Relaxed structures from a DFT study of Ce on Si's site in Si2ON2 (Cmc21)

They can include metastable forms and reference structures, such as a clean host or a free molecule. Learned potentials proposed many of the starting structures, and made any amorphous part.

A periodic cell (CeN32O16Si31), relaxed in r2SCAN:
80
Lattice="8.8846 -5.5009 0 -8.8846 -5.5009 0 0 -5.5009 -9.712" pbc="T T T"
Si -3.067 -12.833 -9.681
Si -1.545 -10.188 -9.67
Si -2.795 -7.423 -9.706
O -4.616 -12.396 -9.551
Si 6.963 -10.069 -9.523
O 0.042 -9.937 -9.433
N 1.993 -11.762 -8.995
N 2.563 -9.016 -9.005
N -6.167 -8.919 -8.958
N 1.693 -6.335 -9.027
O -0.527 -14.996 -8.889
N -2.021 -11.678 -8.921
N 6.835 -11.641 -8.872
N -2.447 -8.916 -8.918
N 5.925 -8.877 -8.904
Si 1.499 -6.354 -7.354
Si 1.594 -11.913 -7.325
Si -1.555 -11.833 -7.267
Si -5.933 -9.148 -7.319
Si 2.816 -9.109 -7.307
Si -2.824 -9.082 -7.238
Si 5.873 -9.019 -7.182
Si -1.628 -6.283 -7.22
O 0.009 -12.229 -7.103
O -4.371 -9.479 -6.967
O -0.067 -6.594 -6.944
O 4.345 -9.385 -6.819
N 2.545 -13.136 -6.573
N -6.901 -10.377 -6.585
N 1.898 -10.377 -6.593
N 2.438 -7.593 -6.584
N -2.506 -13.025 -6.481
N -1.849 -10.301 -6.492
N 6.84 -10.277 -6.488
N -2.516 -7.56 -6.481
Si 1.624 -10.235 -4.907
Si -6 -7.536 -4.915
Si 2.91 -7.461 -4.939
Si 1.595 -4.768 -4.917
Si -1.561 -4.648 -4.851
Si -1.493 -10.123 -4.817
Si -2.872 -7.407 -4.814
Si 6.064 -7.352 -4.801
O 0.031 -4.42 -4.659
O 0.084 -9.814 -4.553
O -4.456 -7.16 -4.56
O 4.469 -7.067 -4.618
N 1.881 -11.822 -4.248
N -6.354 -9.046 -4.15
N 2.653 -9.013 -4.222
N 6.535 -8.843 -4.072
N 1.935 -6.284 -4.135
N -1.995 -6.132 -4.064
N -1.89 -11.613 -4.016
N -2.418 -8.891 -4.041
Si 3.099 -9.122 -2.571
Si -7.146 -6.413 -2.562
Si 1.544 -6.453 -2.469
Si 2.869 -3.706 -2.472
Si -2.88 -9.041 -2.389
Si -1.601 -6.33 -2.4
Si -2.648 -3.49 -2.406
Si 7.419 -6.206 -2.347
O -4.43 -9.48 -2.217
O 4.652 -9.112 -2.193
O -0.039 -6.771 -2.205
O 0.155 -11.756 -2.102
N 2.455 -10.529 -1.957
N 2.402 -7.757 -1.693
N -6.471 -7.733 -1.727
N 1.958 -4.957 -1.706
N -2.586 -7.521 -1.627
N 6.693 -7.545 -1.597
N -1.865 -4.806 -1.642
N -1.925 -10.226 -1.542
Ce 1.069 -9.891 -0.414
Si 2.968 -7.464 -0.046
O 4.522 -7.024 -0.027
Si 1.615 -4.756 -0.024
Si 2.741 -1.944 -0.039

A periodic cell (CeN32O16Si31, charge +2), relaxed in r2SCAN:
80
Lattice="8.8846 -5.5009 0 -8.8846 -5.5009 0 0 -5.5009 -9.712" pbc="T T T"
Si 2.875 -12.796 -9.631
Si 1.492 -10.162 -9.647
Si 2.883 -7.581 -9.624
O -4.333 -12.885 -9.547
O 4.462 -12.369 -9.514
Ce -4.822 -10.433 -9.52
O -0.1 -9.814 -9.516
N 7.13 -11.706 -9.086
N -2.113 -14.497 -9.017
N -2.085 -11.649 -8.983
N -2.664 -8.934 -9.023
N 1.884 -11.64 -8.862
N -6.13 -8.822 -8.874
N -6.449 -11.681 -8.777
N 2.381 -8.963 -8.829
Si 6.106 -9.141 -7.384
Si -1.473 -6.327 -7.366
Si -1.622 -11.836 -7.3
Si -2.866 -9.042 -7.279
Si 1.536 -11.787 -7.192
O 4.499 -9.431 -7.239
Si 2.894 -9.094 -7.186
Si -6.066 -8.994 -7.177
O 0.104 -6.648 -7.186
Si 1.692 -6.294 -7.24
O -4.451 -9.467 -7.071
O -0.05 -12.118 -7.045
N -2.554 -13.106 -6.598
N 6.991 -10.353 -6.568
N -1.971 -10.314 -6.582
N -2.473 -7.535 -6.591
N -6.948 -10.271 -6.452
N 2.439 -13.02 -6.411
N 1.979 -10.318 -6.393
N 2.506 -7.588 -6.417
Si -1.633 -10.215 -4.896
Si 5.909 -7.48 -4.924
Si -2.893 -7.42 -4.904
Si -1.618 -4.687 -4.878
Si 1.51 -4.606 -4.792
Si 1.511 -10.152 -4.748
Si -6.049 -7.354 -4.741
Si 2.785 -7.391 -4.744
O -0.078 -9.896 -4.596
O -4.453 -7.057 -4.616
O -0.074 -4.279 -4.566
O 4.375 -7.122 -4.542
N -2.001 -11.759 -4.207
N -2.588 -8.968 -4.188
N 6.197 -9.019 -4.145
N -1.943 -6.21 -4.138
N -6.451 -8.867 -4.02
N 2.314 -8.861 -3.953
N 1.885 -6.112 -4.026
N 1.943 -11.614 -3.917
Si -2.903 -9.124 -2.506
Si 7.203 -6.425 -2.54
Si -1.643 -6.321 -2.468
Si -3.111 -3.602 -2.48
Si 1.505 -6.219 -2.359
Si 2.838 -3.534 -2.369
Si 2.491 -9.001 -2.268
Si -7.494 -6.363 -2.296
O -4.471 -9.351 -2.162
O -0.145 -1.348 -2.192
O -0.08 -6.435 -2.097
O 4.141 -9.465 -2.01
N -1.975 -10.393 -1.81
N 6.215 -7.609 -1.755
N -2.429 -7.647 -1.738
N -2.246 -4.87 -1.662
N -6.432 -7.521 -1.563
N 2.357 -7.478 -1.556
N 1.928 -4.751 -1.585
N 1.431 -10.26 -1.517
O 0.42 -9.926 -0.511
Si -1.263 -10.241 -0.254
Si -2.697 -7.575 -0.067
Si 5.997 -7.32 -0.069
Si -1.641 -4.656 -0.055

A periodic cell (CeN32O16Si31, charge +2, atomic moments summing to 1.4 μB), relaxed in r2SCAN:
80
Lattice="8.8846 -5.5009 0 -8.8846 -5.5009 0 0 -5.5009 -9.712" pbc="T T T"
Si -3.038 -12.839 -9.666
O 4.512 -12.626 -9.693
Si -1.532 -10.207 -9.661
Si -2.794 -7.469 -9.7
O -4.596 -12.377 -9.522
Si 6.931 -10.116 -9.508
O 0.048 -9.943 -9.407
N 1.752 -6.263 -9.058
N 2.55 -14.429 -8.985
N 2.002 -11.753 -8.993
N 2.537 -8.987 -9.003
O -0.487 -15.134 -8.912
N -1.999 -11.694 -8.911
N 6.779 -11.671 -8.863
N -2.43 -8.943 -8.91
N 5.953 -8.883 -8.894
Si 1.585 -11.889 -7.313
Si -1.559 -11.844 -7.253
Si -5.974 -9.128 -7.336
Si 2.82 -9.092 -7.298
Si 1.505 -6.337 -7.32
Si -2.83 -9.098 -7.239
Si 5.886 -9.032 -7.17
Si -1.647 -6.306 -7.225
O 0.012 -12.219 -7.1
O -4.406 -9.458 -7.061
O -0.061 -6.626 -7.069
O 4.346 -9.376 -6.829
N 2.534 -13.122 -6.576
N -6.91 -10.361 -6.585
N 1.894 -10.352 -6.591
N 2.454 -7.564 -6.583
N -2.491 -13.044 -6.467
N -1.885 -10.322 -6.473
N 6.846 -10.301 -6.485
N -2.499 -7.588 -6.471
Si 1.619 -10.218 -4.904
Si -5.982 -7.511 -4.913
Si 2.929 -7.44 -4.931
Si 1.597 -4.741 -4.901
Si -1.5 -10.134 -4.804
Si -2.857 -7.418 -4.805
Si 6.078 -7.368 -4.788
Si -1.557 -4.663 -4.847
O 0.034 -4.411 -4.671
O -4.441 -7.149 -4.569
O 4.484 -7.069 -4.603
O 0.08 -9.813 -4.539
N 1.904 -11.795 -4.222
N -6.343 -9.024 -4.153
N 2.651 -8.996 -4.217
N 6.536 -8.865 -4.064
N 1.942 -6.264 -4.142
N -1.959 -6.155 -4.057
N -1.877 -11.629 -4.005
N -2.423 -8.904 -4.027
Si 3.138 -9.108 -2.581
Si -7.157 -6.391 -2.537
Si 1.551 -6.431 -2.481
Si 2.879 -3.699 -2.479
Si -2.881 -9.045 -2.381
Si -1.576 -6.351 -2.392
Si -2.628 -3.522 -2.399
Si 7.409 -6.224 -2.34
O -4.431 -9.476 -2.183
O 4.671 -9.187 -2.174
O -0.012 -6.833 -2.172
O 0.152 -11.729 -2.058
N 2.38 -10.458 -1.924
N -6.45 -7.708 -1.729
N 2.43 -7.734 -1.709
N 1.947 -4.935 -1.711
N 6.682 -7.561 -1.594
N -2.567 -7.535 -1.609
N -1.826 -4.826 -1.636
N -1.909 -10.228 -1.531
Ce 0.835 -9.606 -0.692
Si 2.957 -7.46 -0.05
Si 2.807 -1.968 -0.068
Si 1.602 -4.745 -0.032

A periodic cell (CeN32O16Si31, charge +4), relaxed in r2SCAN:
80
Lattice="8.8846 -5.5009 0 -8.8846 -5.5009 0 0 -5.5009 -9.712" pbc="T T T"
Si -2.827 -12.93 -9.676
Si -1.6 -10.188 -9.689
O -0.204 -15.214 -9.567
O 4.436 -12.557 -9.64
O -4.389 -12.501 -9.646
Si 7.111 -10.205 -9.609
Si 1.515 -10.039 -9.603
O -0.04 -9.731 -9.523
N -1.878 -11.714 -8.935
N 6.846 -11.713 -8.909
N 1.956 -11.578 -8.927
N -6.047 -10.234 -8.854
N -2.564 -8.976 -8.939
N 6.216 -8.951 -8.904
N 2.466 -8.783 -8.901
N -6.53 -11.377 -8.728
Si -1.514 -11.871 -7.254
Si 1.611 -11.875 -7.262
Si -1.607 -6.362 -7.263
Si -5.988 -9.284 -7.195
Si -2.847 -9.135 -7.249
Si 2.862 -9.054 -7.226
Si 5.976 -9.086 -7.211
O -0.009 -6.724 -7.213
Si 1.529 -6.319 -7.13
O 0.052 -12.24 -7.04
O -4.41 -9.547 -6.968
O 4.409 -9.409 -6.934
N -6.327 -7.674 -6.622
N -2.497 -13.07 -6.506
N -1.837 -10.331 -6.512
N 1.921 -10.328 -6.526
N 6.952 -10.34 -6.512
N -2.5 -7.615 -6.506
N 2.503 -7.544 -6.475
N 1.823 -4.821 -6.404
Si -6.003 -7.505 -4.902
Si -1.514 -10.2 -4.84
Si 1.643 -10.197 -4.843
Si -2.871 -7.463 -4.849
Si 2.931 -7.399 -4.827
Si 6.028 -7.416 -4.839
Si -1.612 -4.689 -4.834
Si 1.491 -4.666 -4.764
O -4.447 -7.218 -4.579
O 4.474 -7.021 -4.546
O 0.064 -9.827 -4.412
O -0.059 -4.392 -4.44
N 1.949 -11.76 -4.176
N -1.893 -11.703 -4.087
N -2.435 -8.958 -4.061
N 2.585 -8.93 -4.1
N 6.359 -8.941 -4.098
N -1.988 -6.206 -4.084
N 1.941 -6.188 -4.086
N -6.43 -8.961 -4.044
Si -7.258 -6.325 -2.488
Si 1.556 -6.332 -2.479
Si -2.923 -9.088 -2.434
Si 3.046 -9.11 -2.445
Si -1.618 -6.317 -2.434
Si 7.301 -6.343 -2.421
Si -2.78 -3.581 -2.422
Si 2.864 -3.578 -2.397
O -0.004 -6.698 -2.193
O 0.022 -11.794 -2.15
O -4.465 -9.339 -2.123
O 4.555 -9.338 -2.058
N 2.023 -10.305 -1.862
Ce 0.179 -9.144 -1.8
N 2.409 -7.624 -1.688
N -1.925 -4.853 -1.656
N -2.035 -10.34 -1.64
N -2.333 -7.668 -1.625
N -6.51 -7.607 -1.633
N 6.519 -7.612 -1.638
N 2.163 -4.988 -1.504
Si 2.991 -6.658 -0.401
Si -2.852 -1.975 0.001
Si 2.946 -1.857 -0.038

A periodic cell (CeN32O16Si31, charge -2), relaxed in r2SCAN:
80
Lattice="8.8846 -5.5009 0 -8.8846 -5.5009 0 0 -5.5009 -9.712" pbc="T T T"
Si 3.054 -12.829 -9.704
O 4.574 -12.318 -9.675
Si 1.561 -10.166 -9.707
Ce 0.989 -15.114 -9.601
O -4.498 -12.551 -9.553
O -0.03 -9.907 -9.459
N -1.963 -11.751 -8.981
N 7.018 -11.758 -9.027
N 1.985 -11.674 -8.967
N -2.55 -8.974 -8.985
N 6.209 -8.993 -8.972
N 2.485 -8.925 -8.979
N -7.029 -11.708 -8.949
N -5.957 -8.772 -8.871
O 8.526 -10.191 -8.099
Si -1.318 -6.097 -7.391
Si -1.55 -11.87 -7.311
Si 1.614 -11.829 -7.284
Si 5.952 -9.115 -7.279
Si -2.744 -9.017 -7.266
Si 2.831 -9.041 -7.298
Si 1.609 -6.283 -7.301
Si -5.812 -9.027 -7.233
O 0.035 -12.235 -7.128
O 4.378 -9.401 -7.001
O -4.28 -9.368 -6.816
O 0.102 -6.709 -6.798
N -2.498 -13.09 -6.55
N -1.828 -10.33 -6.577
N -2.342 -7.51 -6.589
N 2.564 -13.029 -6.511
N -6.793 -10.284 -6.532
N 1.893 -10.289 -6.548
N 2.562 -7.526 -6.542
N 6.725 -10.381 -6.439
Si -1.536 -10.182 -4.883
Si 1.594 -10.153 -4.854
Si -5.978 -7.402 -4.851
Si -2.806 -7.418 -4.948
Si 2.907 -7.398 -4.882
Si 6.043 -7.445 -4.876
Si -1.595 -4.712 -4.867
Si 1.594 -4.661 -4.897
O 0 -4.384 -4.707
O 0.022 -9.833 -4.575
O -4.391 -7.109 -4.633
O 4.481 -7.086 -4.596
N -1.903 -11.708 -4.16
N 1.946 -11.688 -4.151
N -2.491 -8.946 -4.154
N -6.431 -8.901 -4.106
N 2.545 -8.902 -4.143
N 6.415 -8.947 -4.103
N -1.915 -6.215 -4.082
N 1.981 -6.163 -4.095
Si -2.93 -9.115 -2.493
Si 2.889 -9.095 -2.459
Si -7.332 -6.281 -2.464
Si 7.275 -6.341 -2.465
Si -1.569 -6.393 -2.424
Si 1.591 -6.339 -2.428
Si -2.84 -3.619 -2.445
Si 2.796 -3.537 -2.435
O -0.027 -12.097 -2.229
O 4.466 -9.401 -2.213
O -4.516 -9.33 -2.247
O 0.018 -6.714 -2.165
N 1.91 -10.284 -1.851
N -2.179 -10.424 -1.731
N -6.468 -7.551 -1.681
N -2.495 -7.635 -1.683
N 6.463 -7.649 -1.702
N -1.947 -4.881 -1.678
N 1.91 -4.815 -1.677
N 2.497 -7.588 -1.636
Si -2.947 -7.479 -0.018
Si -1.611 -4.723 -0.002
Si 7.28 -4.678 -0.032
Si -2.806 -1.933 -0.04
Si 2.783 -1.854 -0.001

A periodic cell (CeN32O16Si31, charge -2, atomic moments summing to 1.5 μB), relaxed in r2SCAN:
80
Lattice="8.8846 -5.5009 0 -8.8846 -5.5009 0 0 -5.5009 -9.712" pbc="T T T"
Si -1.611 -10.229 -9.701
Si 7.202 -10.194 -9.577
O -4.523 -12.511 -9.538
O -0.028 -9.91 -9.46
N -1.968 -11.756 -8.963
N 1.97 -11.694 -8.992
N -2.567 -8.993 -8.97
N 2.495 -8.941 -8.999
N -1.955 -6.3 -8.984
N 1.804 -6.229 -8.992
N 6.114 -8.978 -8.945
N -5.921 -8.783 -8.903
O 8.348 -10.143 -8.22
Si -1.386 -6.135 -7.369
Si -1.548 -11.876 -7.296
Si 1.611 -11.847 -7.305
Si -5.824 -9.041 -7.272
Si 2.81 -9.044 -7.312
Si 1.585 -6.281 -7.344
Si 5.917 -9.103 -7.24
Si -2.765 -9.041 -7.249
O 0.033 -12.246 -7.12
O 4.35 -9.385 -6.95
O -4.301 -9.391 -6.807
O 0.073 -6.656 -6.822
N -6.836 -10.28 -6.573
N -1.836 -10.34 -6.554
N 1.879 -10.302 -6.576
N -2.349 -7.539 -6.558
N 2.528 -7.524 -6.57
N -2.493 -13.089 -6.524
N 2.572 -13.043 -6.538
N 6.707 -10.384 -6.426
Si -1.524 -10.186 -4.863
Si 1.606 -10.178 -4.876
Si -5.969 -7.434 -4.879
Si -2.802 -7.433 -4.915
Si 2.902 -7.404 -4.915
Si -1.596 -4.711 -4.859
Si 1.59 -4.674 -4.921
Si 6.045 -7.431 -4.85
O -0.001 -4.382 -4.716
O 0.039 -9.849 -4.575
O -4.389 -7.134 -4.627
O 4.474 -7.078 -4.613
N 1.946 -11.724 -4.194
N 2.568 -8.919 -4.189
N -1.912 -11.694 -4.113
N -6.4 -8.937 -4.128
N -2.46 -8.949 -4.114
N 6.433 -8.936 -4.093
N -1.92 -6.212 -4.068
N 1.963 -6.182 -4.122
Si 2.92 -9.105 -2.508
Si 1.583 -6.356 -2.45
Si -7.29 -6.32 -2.502
Si 2.838 -3.579 -2.453
Si -2.887 -9.129 -2.447
Si -1.576 -6.393 -2.41
Si 7.319 -6.338 -2.423
Si -2.814 -3.612 -2.439
O 0.015 -12.134 -2.233
O -4.475 -9.413 -2.242
O 4.494 -9.379 -2.226
O 0.011 -6.729 -2.165
N 1.975 -10.323 -1.932
N -2.05 -10.389 -1.657
N -6.419 -7.583 -1.714
N -2.511 -7.626 -1.66
N 2.485 -7.614 -1.671
N 6.488 -7.647 -1.687
N -1.941 -4.881 -1.665
N 1.915 -4.835 -1.697
Ce 0.981 -9.556 -0.039
Si -2.98 -7.461 0
Si 3.043 -7.346 -0.021
O 4.552 -6.813 -0.029
Si 1.562 -4.678 -0.014
Si -2.846 -1.965 -0.043
Si 2.768 -1.858 -0.02

A periodic cell (CeN32O16Si31, charge -4), relaxed in r2SCAN:
80
Lattice="8.8846 -5.5009 0 -8.8846 -5.5009 0 0 -5.5009 -9.712" pbc="T T T"
Si 3.011 -12.878 -9.667
O 4.544 -12.393 -9.655
Si -1.607 -10.229 -9.681
Si 1.588 -10.181 -9.652
Si 7.206 -10.075 -9.68
Si -2.799 -7.443 -9.665
Si 2.967 -7.396 -9.665
Ce 0.857 -15.179 -9.597
O -4.333 -12.602 -9.545
O -0.007 -9.894 -9.442
N 7.024 -11.75 -9.009
N -2.554 -8.999 -8.952
N -1.982 -11.699 -8.906
N 1.983 -11.695 -8.912
N 5.903 -9.147 -8.923
N 2.578 -8.985 -8.921
N 1.969 -6.285 -8.924
N -6.053 -8.805 -8.847
Si -0.885 -5.626 -7.719
Si -1.555 -11.877 -7.274
Si 1.599 -6.335 -7.31
Si 1.612 -11.888 -7.237
Si -5.85 -9.113 -7.234
Si -2.841 -9.088 -7.224
Si 2.852 -9.095 -7.224
Si 5.894 -9.141 -7.243
O 0.032 -12.279 -7.043
O -4.363 -9.668 -6.918
O 0.051 -6.722 -6.845
O 4.371 -9.454 -6.744
N -2.531 -13.092 -6.53
N -1.827 -10.352 -6.526
N -6.874 -10.321 -6.505
N 1.888 -10.344 -6.497
N 6.949 -10.289 -6.541
N -6.306 -7.596 -6.467
N -2.659 -7.62 -6.536
N 2.53 -7.575 -6.492
Si -2.895 -7.476 -4.935
Si -1.583 -4.756 -4.896
Si 1.587 -4.719 -4.855
Si -1.545 -10.198 -4.846
Si 1.585 -10.206 -4.801
Si -6.003 -7.465 -4.798
Si 6.058 -7.463 -4.846
Si 2.912 -7.447 -4.844
O 4.486 -7.125 -4.558
O 0.003 -4.451 -4.615
O 0.021 -9.858 -4.526
O -4.454 -7.162 -4.456
N 1.906 -11.753 -4.112
N -1.895 -11.729 -4.094
N -6.443 -8.965 -4.058
N -2.502 -8.984 -4.122
N 6.431 -8.977 -4.096
N 2.542 -8.948 -4.101
N -1.986 -6.226 -4.12
N 2.002 -6.206 -4.06
Si -2.918 -9.11 -2.477
Si -1.632 -6.392 -2.457
Si 2.888 -9.125 -2.413
Si 1.559 -6.368 -2.399
Si -7.28 -6.346 -2.4
Si 7.318 -6.336 -2.388
Si -2.817 -3.605 -2.417
Si 2.839 -3.609 -2.393
O -0.026 -6.675 -2.272
O 0.016 -12.151 -2.159
O 4.481 -9.361 -2.194
O 4.399 -4.001 -2.241
N 1.963 -10.346 -1.817
N -2.649 -7.573 -1.774
N -2.021 -10.342 -1.702
N 6.468 -7.633 -1.653
N -1.935 -4.875 -1.662
N -6.381 -7.614 -1.639
N 2.45 -7.621 -1.607
N 1.921 -4.859 -1.627
O -0.937 -8.346 -0.138
Si -2.669 -7.607 -0.001

A periodic cell (CeN32O16Si31, charge -4, atomic moments summing to 1.5 μB), relaxed in r2SCAN:
80
Lattice="8.8846 -5.5009 0 -8.8846 -5.5009 0 0 -5.5009 -9.712" pbc="T T T"
Si 3.05 -12.862 -9.668
O 4.573 -12.343 -9.672
Si -1.607 -10.236 -9.685
Si 1.587 -10.189 -9.65
Si 7.177 -10.042 -9.681
Si -2.787 -7.437 -9.676
Si 2.948 -7.405 -9.666
Ce 0.933 -15.127 -9.57
O -4.358 -12.586 -9.543
O -0.008 -9.904 -9.439
N 7.047 -11.733 -9.037
N -2.544 -8.996 -8.952
N -1.964 -11.725 -8.923
N 1.993 -11.701 -8.912
N 5.864 -9.142 -8.911
N 2.571 -8.992 -8.915
N 1.966 -6.299 -8.915
N -5.932 -8.781 -8.833
Si -0.918 -5.611 -7.715
Si -1.547 -11.888 -7.281
Si 1.606 -6.331 -7.305
Si 1.62 -11.895 -7.238
Si -5.812 -9.106 -7.222
Si -2.825 -9.092 -7.222
Si 2.836 -9.097 -7.217
Si 5.871 -9.138 -7.231
O 0.039 -12.299 -7.056
O -4.337 -9.676 -6.869
O 0.047 -6.685 -6.851
O 4.351 -9.445 -6.722
N -2.533 -13.09 -6.531
N -1.808 -10.36 -6.535
N 1.877 -10.35 -6.494
N -6.868 -10.309 -6.513
N 6.919 -10.291 -6.531
N -6.296 -7.594 -6.461
N -2.641 -7.621 -6.537
N 2.512 -7.58 -6.481
Si -2.889 -7.478 -4.935
Si -1.59 -4.756 -4.893
Si 1.584 -4.715 -4.86
Si -1.542 -10.204 -4.85
Si 1.583 -10.208 -4.796
Si -6.001 -7.464 -4.792
Si 6.051 -7.462 -4.846
Si 2.904 -7.446 -4.837
O 4.48 -7.123 -4.561
O -0.002 -4.447 -4.631
O 0.019 -9.862 -4.521
O -4.449 -7.166 -4.461
N 1.911 -11.752 -4.11
N -1.901 -11.73 -4.098
N -6.447 -8.965 -4.059
N -2.5 -8.99 -4.128
N 6.426 -8.978 -4.097
N 2.536 -8.947 -4.098
N -1.978 -6.23 -4.12
N 1.992 -6.203 -4.058
Si -2.924 -9.115 -2.483
Si -1.635 -6.396 -2.456
Si 2.887 -9.124 -2.41
Si 1.558 -6.372 -2.394
Si -7.285 -6.347 -2.397
Si 7.316 -6.338 -2.392
Si -2.82 -3.609 -2.418
Si 2.832 -3.613 -2.395
O -0.029 -6.683 -2.252
O 4.392 -4.005 -2.25
O 0.011 -12.166 -2.175
O 4.481 -9.368 -2.197
N 1.961 -10.348 -1.829
N -2.669 -7.569 -1.783
N -2.037 -10.351 -1.702
N 6.474 -7.64 -1.659
N -1.937 -4.879 -1.664
N -6.389 -7.62 -1.64
N 2.47 -7.612 -1.605
N 1.917 -4.862 -1.625
O -1.002 -8.414 -0.169
Si -2.719 -7.606 -0.011

A periodic cell (CeN32O16Si31, charge -3, atomic moments summing to 0.9 μB), relaxed in r2SCAN:
80
Lattice="8.8846 -5.5009 0 -8.8846 -5.5009 0 0 -5.5009 -9.712" pbc="T T T"
Si 3.114 -12.815 -9.708
Si -1.623 -10.227 -9.71
Si 1.561 -10.18 -9.704
O -4.513 -12.544 -9.578
Ce 1.036 -15.046 -9.523
O -0.033 -9.932 -9.454
N -1.979 -11.759 -8.981
N 1.999 -11.687 -8.968
N 7.042 -11.742 -9.032
N -2.547 -8.963 -8.982
N 6.14 -9.008 -8.969
N 2.486 -8.941 -8.977
N -5.757 -8.728 -8.852
N 1.846 -6.238 -8.935
O 8.531 -10.181 -7.976
Si -1.281 -6.054 -7.405
Si -1.551 -11.884 -7.317
Si 1.618 -11.84 -7.288
Si 5.927 -9.133 -7.283
Si -2.735 -9.014 -7.26
Si 2.815 -9.039 -7.291
Si 1.588 -6.278 -7.298
Si -5.757 -9.016 -7.229
O 0.037 -12.247 -7.141
O 4.354 -9.396 -6.962
O 0.101 -6.735 -6.756
O -4.25 -9.385 -6.74
N -2.499 -13.105 -6.557
N -1.814 -10.338 -6.588
N -2.337 -7.51 -6.591
N 2.568 -13.03 -6.503
N -6.774 -10.275 -6.54
N 1.876 -10.294 -6.55
N 2.551 -7.525 -6.539
N 6.678 -10.402 -6.428
Si -2.809 -7.422 -4.957
Si -1.542 -10.189 -4.891
Si 1.587 -10.152 -4.852
Si 6.044 -7.458 -4.885
Si 2.904 -7.398 -4.885
Si -1.608 -4.725 -4.875
Si 1.59 -4.657 -4.912
Si -5.986 -7.398 -4.844
O -0.009 -4.397 -4.733
O 0.015 -9.836 -4.575
O -4.397 -7.115 -4.628
O 4.482 -7.098 -4.603
N -1.907 -11.719 -4.18
N -2.499 -8.953 -4.165
N 1.945 -11.681 -4.147
N 6.422 -8.953 -4.101
N -6.458 -8.892 -4.106
N 2.534 -8.897 -4.144
N -1.921 -6.223 -4.078
N 1.986 -6.155 -4.099
Si -2.95 -9.128 -2.505
Si 2.886 -9.094 -2.456
Si -7.344 -6.262 -2.454
Si 7.257 -6.343 -2.477
Si -1.574 -6.408 -2.422
Si 1.596 -6.343 -2.428
Si -2.835 -3.625 -2.443
Si 2.769 -3.53 -2.436
O -0.04 -12.094 -2.269
O -4.542 -9.302 -2.269
O 4.471 -9.402 -2.235
O 0.02 -6.711 -2.178
N -2.258 -10.46 -1.764
N 1.922 -10.28 -1.85
N 6.486 -7.668 -1.702
N -6.499 -7.553 -1.678
N -2.507 -7.647 -1.688
N -1.953 -4.895 -1.674
N 1.9 -4.816 -1.676
N 2.525 -7.574 -1.643
Si 7.302 -4.634 -0.073
Si -2.964 -7.496 -0.019
O 4.609 -6.731 -0.034
Si -2.786 -1.903 -0.042
Si 2.768 -1.861 0

A periodic cell (CeN32O16Si31, charge -1, atomic moments summing to 0.9 μB), relaxed in r2SCAN:
80
Lattice="8.8846 -5.5009 0 -8.8846 -5.5009 0 0 -5.5009 -9.712" pbc="T T T"
Si -3.098 -12.848 -9.673
Si -1.555 -10.199 -9.661
Si -2.79 -7.423 -9.704
O -4.637 -12.383 -9.558
Si 6.97 -10.065 -9.474
O 0.035 -9.961 -9.43
N 2.004 -11.766 -9.006
N 2.558 -9.013 -9.013
N -6.1 -8.916 -8.97
N 1.643 -6.345 -9.041
N -2.036 -11.691 -8.918
N 6.82 -11.654 -8.851
N -2.458 -8.924 -8.911
N 5.855 -8.896 -8.912
O -0.594 -14.994 -8.767
Si 1.488 -6.338 -7.386
Si 1.607 -11.916 -7.335
Si -1.55 -11.847 -7.271
Si -5.923 -9.147 -7.346
Si 2.802 -9.095 -7.315
Si -2.827 -9.09 -7.226
Si 5.859 -9.026 -7.187
Si -1.627 -6.281 -7.209
O 0.018 -12.226 -7.117
O -4.367 -9.484 -6.925
O -0.069 -6.574 -6.909
O 4.328 -9.367 -6.804
N 2.551 -13.139 -6.578
N -6.895 -10.371 -6.596
N 1.896 -10.375 -6.602
N 2.423 -7.582 -6.592
N -2.495 -13.037 -6.48
N -1.846 -10.314 -6.489
N 6.794 -10.295 -6.464
N -2.503 -7.574 -6.47
Si 2.906 -7.461 -4.952
Si 1.638 -10.24 -4.91
Si -6.007 -7.539 -4.92
Si 1.598 -4.77 -4.933
Si -1.486 -10.132 -4.814
Si -2.871 -7.42 -4.806
Si 6.068 -7.356 -4.8
Si -1.567 -4.658 -4.848
O 0.028 -4.434 -4.672
O 0.091 -9.815 -4.561
O -4.456 -7.178 -4.563
O 4.473 -7.065 -4.639
N 1.876 -11.829 -4.262
N -6.358 -9.05 -4.154
N 2.66 -9.007 -4.234
N 6.555 -8.841 -4.066
N 1.937 -6.282 -4.141
N -1.998 -6.14 -4.052
N -1.894 -11.614 -4.007
N -2.408 -8.9 -4.028
Si 3.115 -9.141 -2.576
Si -7.11 -6.379 -2.558
Si 1.557 -6.456 -2.473
Si 2.859 -3.699 -2.472
Si -2.877 -9.057 -2.374
Si -1.601 -6.341 -2.39
Si -2.629 -3.481 -2.399
Si 7.444 -6.202 -2.335
O -4.434 -9.483 -2.225
O 4.674 -9.044 -2.216
O -0.034 -6.78 -2.203
O 0.173 -11.735 -2.144
N -6.341 -5.052 -1.979
N -6.483 -7.736 -1.731
N 2.422 -7.747 -1.708
N 1.948 -4.953 -1.711
N 6.742 -7.553 -1.58
N -2.586 -7.532 -1.615
N -1.871 -4.816 -1.635
N -1.921 -10.232 -1.516
Ce 0.993 -9.777 -0.465
Si 2.996 -7.475 -0.052
O 4.54 -6.99 -0.074
Si 1.618 -4.758 -0.024
Si 2.704 -1.918 -0.04
